Relaxed structures: Mg9LaGa3

In Mg9LaGa3, one Mg atom in 18 (12-fold site) was replaced by Ag, In or Pb. All runs used one cell of 26 atoms, in which the atoms and the lattice relaxed.

Mg9LaGa3 (P-1), relaxed in r2SCAN (our DFT code):
{"group": "P-1", "cell": {"a": 5.73, "b": 7.543, "c": 7.563, "alpha": 81.83, "beta": 68.18, "gamma": 67.74}, "sites": [["Ga", "1c", 0, 0.5, 0], ["Ga", "1e", 0.5, 0.5, 0], ["Ga", "1f", 0.5, 0, 0.5], ["La", "1a", 0, 0, 0], ["Mg", "1b", 0, 0, 0.5], ["Mg", "2i", 0.0037, 0.6448, 0.3462], ["Mg", "2i", 0.288, 0.2201, 0.2128], ["Mg", "2i", 0.351, 0.6448, 0.6536], ["Mg", "2i", 0.493, 0.2203, 0.7867]]}

Mg9LaGa3 (P-1), relaxed in PBEsol (our DFT code):
{"group": "P-1", "cell": {"a": 5.709, "b": 7.51, "c": 7.545, "alpha": 81.8, "beta": 68.1, "gamma": 67.7}, "sites": [["Ga", "1c", 0, 0.5, 0], ["Ga", "1e", 0.5, 0.5, 0], ["Ga", "1f", 0.5, 0, 0.5], ["La", "1a", 0, 0, 0], ["Mg", "1b", 0, 0, 0.5], ["Mg", "2i", 0.0026, 0.6456, 0.3457], ["Mg", "2i", 0.2888, 0.2189, 0.2119], ["Mg", "2i", 0.3515, 0.6456, 0.6542], ["Mg", "2i", 0.4932, 0.2191, 0.7875]]}

Mg9LaGa3 (P-1), relaxed in SG4 (VASP):
{"group": "P-1", "cell": {"a": 5.706, "b": 7.508, "c": 7.549, "alpha": 81.79, "beta": 68.08, "gamma": 67.7}, "sites": [["Ga", "1c", 0, 0.5, 0], ["Ga", "1e", 0.5, 0.5, 0], ["Ga", "1f", 0.5, 0, 0.5], ["La", "1a", 0, 0, 0], ["Mg", "1b", 0, 0, 0.5], ["Mg", "2i", 0.0022, 0.6455, 0.3457], ["Mg", "2i", 0.2886, 0.219, 0.212], ["Mg", "2i", 0.352, 0.6455, 0.6541], ["Mg", "2i", 0.4932, 0.2192, 0.7874]]}

Mg9LaGa3 (P-1), relaxed in HSE06 (our DFT code):
{"group": "P-1", "cell": {"a": 5.781, "b": 7.563, "c": 7.592, "alpha": 81.69, "beta": 67.96, "gamma": 67.58}, "sites": [["Ga", "1c", 0, 0.5, 0], ["Ga", "1e", 0.5, 0.5, 0], ["Ga", "1f", 0.5, 0, 0.5], ["La", "1a", 0, 0, 0], ["Mg", "1b", 0, 0, 0.5], ["Mg", "2i", 0.0029, 0.6453, 0.3463], ["Mg", "2i", 0.2878, 0.2193, 0.2125], ["Mg", "2i", 0.3515, 0.6454, 0.6534], ["Mg", "2i", 0.494, 0.2195, 0.7867]]}

Ag substituting for Mg (12-fold site) in Mg9LaGa3 (P-1), 1 in 18, relaxed in r2SCAN (our DFT code):
26
Lattice="2.8397 -6.9443 0.0038 2.891 -0.0088 6.9862 -8.5385 -6.9526 0.0314" pbc="T T T"
Ga -7.099 -10.432 0.037
Ga -4.291 -10.429 0.035
La 2.837 -6.948 0.013
Ga -4.28 -3.492 0.024
Ga -1.403 -3.452 0.026
Mg -0.015 -8.489 1.514
Mg -5.716 -5.511 1.461
Mg -0.016 -5.415 1.499
Ag -5.665 -8.485 1.551
Mg -5.658 -11.388 2.435
Mg -2.878 -9.439 2.423
Mg -2.848 -4.491 2.438
Mg 0.135 -2.446 2.42
Ga -7.092 -6.964 3.514
Mg -4.272 -7.005 3.486
Ga -1.421 -6.979 3.515
Mg 1.446 -6.95 3.502
Mg -2.836 -11.432 4.584
Mg -0.013 -9.41 4.596
Mg 0.021 -4.473 4.572
Mg 2.871 -2.459 4.559
Mg 2.893 -8.479 5.518
Mg -2.804 -5.402 5.467
Mg 2.892 -5.409 5.497
Mg -2.808 -8.437 5.634
La 0.049 -6.946 7

Ag substituting for Mg (12-fold site) in Mg9LaGa3 (P-1), 1 in 18, relaxed in PBEsol (our DFT code):
26
Lattice="2.8317 -6.9041 0.006 2.8785 -0.0128 6.9574 -8.5119 -6.9113 0.0396" pbc="T T T"
Ga -7.074 -10.365 0.05
Ga -4.276 -10.362 0.046
La 2.827 -6.91 0.018
Ga -4.265 -3.474 0.029
Ga -1.396 -3.427 0.03
Mg -5.697 -5.505 1.443
Mg -0.017 -8.433 1.509
Mg -0.016 -5.392 1.491
Ag -5.651 -8.446 1.557
Mg -5.631 -11.329 2.433
Mg -2.869 -9.381 2.414
Mg -2.839 -4.47 2.428
Mg 0.141 -2.428 2.407
Mg -4.258 -6.967 3.476
Ga -7.07 -6.929 3.498
Ga -1.418 -6.94 3.507
Mg 1.441 -6.912 3.491
Mg 2.859 -2.442 4.544
Mg -2.834 -11.371 4.576
Mg -0.025 -9.349 4.588
Mg 0.015 -4.453 4.559
Mg -2.801 -5.372 5.447
Mg 2.881 -8.423 5.504
Mg 2.882 -5.387 5.481
Mg -2.804 -8.368 5.638
La 0.046 -6.909 6.977

Ag substituting for Mg (12-fold site) in Mg9LaGa3 (P-1), 1 in 18, relaxed in SG4 (VASP):
26
Lattice="2.8286 -6.903 0.0049 2.8746 -0.012 6.9587 -8.5067 -6.9119 0.0413" pbc="T T T"
Ga -4.272 -10.356 0.049
Ga -4.262 -3.473 0.03
Ga -1.397 -3.429 0.029
La -0.002 -0.009 0.014
Ga -7.072 -10.362 0.052
Mg -5.693 -5.498 1.447
Mg -0.019 -8.432 1.509
Mg -0.016 -5.392 1.491
Ag -5.653 -8.445 1.556
Mg -5.628 -11.33 2.434
Mg -2.866 -9.38 2.419
Mg -2.834 -4.469 2.43
Mg 0.134 -2.432 2.41
Mg -4.257 -6.965 3.477
Ga -7.068 -6.932 3.494
Ga -1.419 -6.937 3.507
Mg 1.437 -6.911 3.492
Mg 2.854 -2.442 4.542
Mg -2.836 -11.37 4.58
Mg -0.027 -9.349 4.588
Mg 0.011 -4.454 4.562
Mg 2.877 -8.422 5.504
Mg -2.802 -5.372 5.452
Mg 2.88 -5.386 5.481
Mg -2.804 -8.37 5.631
La 0.042 -6.909 6.98

Ag substituting for Mg (12-fold site) in Mg9LaGa3 (P-1), 1 in 18, relaxed in HSE06 (our DFT code):
26
Lattice="2.8629 -6.9551 0.0055 2.9157 -0.0101 7.0075 -8.6129 -6.9653 0.0334" pbc="T T T"
Ga -7.16 -10.452 0.039
Ga -4.328 -10.442 0.039
La 2.855 -6.956 0.014
Ga -4.313 -3.502 0.026
Ga -1.415 -3.457 0.028
Mg -0.014 -8.496 1.519
Mg -5.762 -5.529 1.46
Mg -0.013 -5.43 1.504
Ag -5.719 -8.498 1.555
Mg -5.702 -11.415 2.45
Mg -2.897 -9.451 2.433
Mg -2.872 -4.502 2.448
Mg 0.134 -2.449 2.429
Ga -7.151 -6.978 3.526
Mg -4.31 -7.017 3.501
Ga -1.436 -6.993 3.528
Mg 1.457 -6.964 3.516
Mg -2.867 -11.454 4.599
Mg -0.02 -9.424 4.613
Mg 0.019 -4.484 4.584
Mg 2.894 -2.462 4.578
Mg 2.912 -8.489 5.538
Mg -2.834 -5.415 5.485
Mg 2.911 -5.425 5.516
Mg -2.838 -8.441 5.656
La 0.052 -6.955 7.018

In substituting for Mg (12-fold site) in Mg9LaGa3 (P-1), 1 in 18, relaxed in r2SCAN (our DFT code):
26
Lattice="2.8617 -6.9928 -0.0529 2.8862 0.037 7.0501 -8.557 -6.9807 0.0002" pbc="T T T"
Ga -1.422 -10.485 -0.048
La -8.54 -6.973 0.001
La -2.858 -6.991 -0.021
Ga -1.409 -3.482 0.012
In -5.671 -8.46 1.466
Mg 0.008 -8.517 1.454
Mg -5.726 -5.417 1.513
Mg -0.015 -5.44 1.485
Mg -5.673 -11.452 2.409
Mg -2.825 -9.456 2.395
Mg -2.829 -4.487 2.437
Mg 0.081 -2.451 2.44
Mg -4.269 -6.966 3.53
Ga -1.409 -6.99 3.499
Mg 1.448 -6.973 3.493
Ga 4.285 -6.906 3.544
Mg -2.859 -11.47 4.539
Mg 0.016 -9.453 4.558
Mg 0.022 -4.471 4.592
Mg 2.846 -2.456 4.589
Mg -2.803 -8.518 5.521
Mg 2.908 -8.505 5.506
Mg -2.779 -5.416 5.503
Mg 2.858 -5.429 5.535
Ga -1.401 -10.536 6.941
Ga 4.321 -3.517 6.997

In substituting for Mg (12-fold site) in Mg9LaGa3 (P-1), 1 in 18, relaxed in PBEsol (our DFT code):
26
Lattice="2.8536 -6.9605 -0.0525 2.8721 0.0344 7.0223 -8.5252 -6.9455 0.0068" pbc="T T T"
Ga -1.414 -10.433 -0.045
La -2.849 -6.961 -0.016
La -8.505 -6.939 0.009
Ga -1.406 -3.466 0.014
Mg 0.008 -8.469 1.447
In -5.653 -8.412 1.459
Mg -5.704 -5.397 1.507
Mg -0.013 -5.423 1.476
Mg -5.648 -11.402 2.402
Mg -2.813 -9.407 2.384
Mg -2.814 -4.472 2.427
Mg 0.081 -2.435 2.427
Ga -1.404 -6.955 3.488
Mg -4.253 -6.932 3.52
Mg 1.444 -6.942 3.479
Ga 4.272 -6.885 3.524
Mg -2.851 -11.42 4.531
Mg 0.011 -9.404 4.548
Mg 0.019 -4.457 4.58
Mg 2.831 -2.441 4.577
Mg -2.793 -8.469 5.507
Mg 2.897 -8.459 5.491
Mg -2.77 -5.399 5.493
Mg 2.849 -5.415 5.519
Ga -1.397 -10.482 6.922
Ga 4.3 -3.496 6.972

In substituting for Mg (12-fold site) in Mg9LaGa3 (P-1), 1 in 18, relaxed in SG4 (VASP):
26
Lattice="2.851 -6.9577 -0.0515 2.8699 0.0334 7.0227 -8.5212 -6.9442 0.0087" pbc="T T T"
Ga -1.415 -10.429 -0.043
La -2.851 -6.961 -0.013
La -8.498 -6.939 0.012
Ga -1.405 -3.464 0.013
Mg 0.006 -8.467 1.449
In -5.652 -8.413 1.464
Mg -5.701 -5.397 1.509
Mg -0.013 -5.422 1.476
Mg -5.644 -11.401 2.405
Mg -2.811 -9.405 2.388
Mg -2.81 -4.471 2.428
Mg 0.079 -2.437 2.428
Ga -1.403 -6.953 3.489
Mg -4.251 -6.929 3.521
Mg 1.441 -6.94 3.481
Ga 4.268 -6.887 3.518
Mg -2.853 -11.417 4.536
Mg 0.008 -9.402 4.55
Mg 0.015 -4.457 4.582
Mg 2.828 -2.441 4.575
Mg -2.794 -8.466 5.508
Mg 2.895 -8.456 5.491
Mg -2.772 -5.398 5.497
Mg 2.848 -5.414 5.519
Ga -1.396 -10.473 6.929
Ga 4.295 -3.492 6.973

In substituting for Mg (12-fold site) in Mg9LaGa3 (P-1), 1 in 18, relaxed in HSE06 (our DFT code):
26
Lattice="2.8852 -7.0064 -0.0581 2.9026 0.0394 7.0669 -8.6256 -6.9937 0.0061" pbc="T T T"
Ga -1.433 -10.504 -0.049
La -8.606 -6.989 0.009
La -2.879 -7.005 -0.02
Ga -1.418 -3.488 0.014
In -5.717 -8.473 1.47
Mg 0.011 -8.526 1.454
Mg -0.011 -5.458 1.486
Mg -5.77 -5.427 1.521
Mg -5.717 -11.479 2.42
Mg -2.845 -9.469 2.401
Mg -2.848 -4.498 2.446
Mg 0.078 -2.454 2.45
Mg -4.308 -6.974 3.544
Ga -1.425 -7.001 3.506
Mg 1.455 -6.987 3.501
Ga 4.315 -6.925 3.535
Mg -2.894 -11.492 4.549
Mg 0.008 -9.467 4.567
Mg 0.02 -4.483 4.605
Mg 2.86 -2.455 4.598
Mg -2.833 -8.525 5.533
Mg 2.925 -8.515 5.517
Mg -2.808 -5.428 5.52
Mg 2.872 -5.448 5.548
Ga -1.42 -10.55 6.957
Ga 4.347 -3.515 7.013

Pb substituting for Mg (12-fold site) in Mg9LaGa3 (P-1), 1 in 18, relaxed in r2SCAN (our DFT code):
26
Lattice="2.8494 -7.0562 -0.0876 2.8869 0.0775 7.0921 -8.5443 -7.0537 -0.0455" pbc="T T T"
Ga -1.431 -10.576 -0.108
La -2.849 -7.047 -0.065
Ga -1.396 -3.514 -0.001
Mg 0.008 -8.579 1.406
Pb -5.687 -8.491 1.416
Mg -0.021 -5.488 1.47
Mg -5.721 -5.403 1.52
Mg -5.693 -11.55 2.355
Mg -2.795 -9.518 2.356
Mg -2.82 -4.509 2.424
Mg 0.055 -2.471 2.435
Mg -4.26 -6.993 3.541
Ga -1.409 -7.04 3.479
Mg 1.446 -7.024 3.475
Ga 4.279 -6.883 3.612
Mg -2.86 -11.551 4.485
Mg 0.027 -9.523 4.53
Mg 0.038 -4.486 4.591
Mg 2.842 -2.459 4.628
Mg -2.798 -8.606 5.477
Mg 2.901 -8.561 5.49
Mg -2.75 -5.449 5.506
Mg 2.821 -5.472 5.55
La -2.803 -14.008 6.949
Ga -1.411 -10.659 6.874
Ga 4.328 -3.62 6.964

Pb substituting for Mg (12-fold site) in Mg9LaGa3 (P-1), 1 in 18, relaxed in PBEsol (our DFT code):
26
Lattice="2.8419 -7.0175 -0.0832 2.8735 0.0706 7.0644 -8.5198 -7.0144 -0.0328" pbc="T T T"
Ga -1.424 -10.519 -0.098
La -2.839 -7.007 -0.057
Ga -1.402 -3.502 0.001
Mg 0.008 -8.525 1.404
Pb -5.672 -8.442 1.41
Mg -0.021 -5.467 1.464
Mg -5.705 -5.383 1.521
Mg -5.673 -11.497 2.358
Mg -2.781 -9.462 2.35
Mg -2.807 -4.493 2.419
Mg 0.052 -2.453 2.423
Mg -4.246 -6.954 3.536
Ga -1.404 -7 3.475
Mg 1.442 -6.99 3.465
Ga 4.27 -6.866 3.597
Mg -2.858 -11.495 4.485
Mg 0.02 -9.468 4.529
Mg 0.029 -4.472 4.581
Mg 2.824 -2.441 4.617
Mg -2.792 -8.555 5.464
Mg 2.886 -8.511 5.483
Mg 2.81 -5.454 5.537
Mg -2.744 -5.436 5.507
La -2.799 -13.936 6.938
Ga -1.413 -10.6 6.866
Ga 4.305 -3.588 6.947

Pb substituting for Mg (12-fold site) in Mg9LaGa3 (P-1), 1 in 18, relaxed in SG4 (VASP):
26
Lattice="2.8409 -7.0132 -0.0803 2.8711 0.0671 7.0635 -8.5155 -7.0096 -0.0283" pbc="T T T"
Ga -1.422 -10.511 -0.093
La -2.84 -7.007 -0.052
Ga -1.4 -3.498 0.001
Mg 0.007 -8.521 1.408
Pb -5.668 -8.442 1.417
Mg -0.02 -5.464 1.465
Mg -5.701 -5.382 1.523
Mg -5.667 -11.491 2.365
Mg -2.78 -9.459 2.357
Mg -2.804 -4.492 2.421
Mg 0.051 -2.454 2.425
Mg -4.245 -6.951 3.539
Ga -1.404 -6.997 3.476
Mg 1.439 -6.987 3.468
Ga 4.265 -6.868 3.59
Mg -2.859 -11.49 4.495
Mg 0.018 -9.466 4.532
Mg 0.025 -4.472 4.584
Mg 2.822 -2.443 4.615
Mg -2.791 -8.55 5.466
Mg 2.885 -8.508 5.485
Mg 2.812 -5.452 5.537
Mg -2.746 -5.435 5.511
La -2.796 -13.933 6.946
Ga -1.407 -10.587 6.876
Ga 4.3 -3.581 6.952

Pb substituting for Mg (12-fold site) in Mg9LaGa3 (P-1), 1 in 18, relaxed in HSE06 (our DFT code):
26
Lattice="2.8704 -7.065 -0.0893 2.903 0.077 7.1146 -8.6096 -7.0636 -0.038" pbc="T T T"
Ga -1.442 -10.59 -0.106
Ga -1.403 -3.519 0.004
Mg 0.011 -8.583 1.41
Pb -5.728 -8.502 1.42
Mg -0.017 -5.504 1.472
Mg -5.764 -5.414 1.532
Mg -5.737 -11.572 2.369
Mg -2.809 -9.527 2.367
Mg -2.836 -4.52 2.435
Mg 0.056 -2.471 2.451
Ga -1.425 -7.048 3.493
Mg 1.452 -7.034 3.49
Mg -4.298 -6.999 3.561
Ga 4.307 -6.904 3.607
Mg -2.896 -11.569 4.504
Mg 0.018 -9.533 4.547
Mg 0.037 -4.497 4.611
Mg 2.85 -2.456 4.642
Mg -2.829 -8.61 5.495
Mg 2.914 -8.569 5.511
Mg -2.777 -5.461 5.529
Mg 2.834 -5.49 5.57
Ga -1.43 -10.666 6.9
La -2.83 -14.031 6.98
La 0.038 -6.981 7.049
Ga 4.35 -3.612 6.991
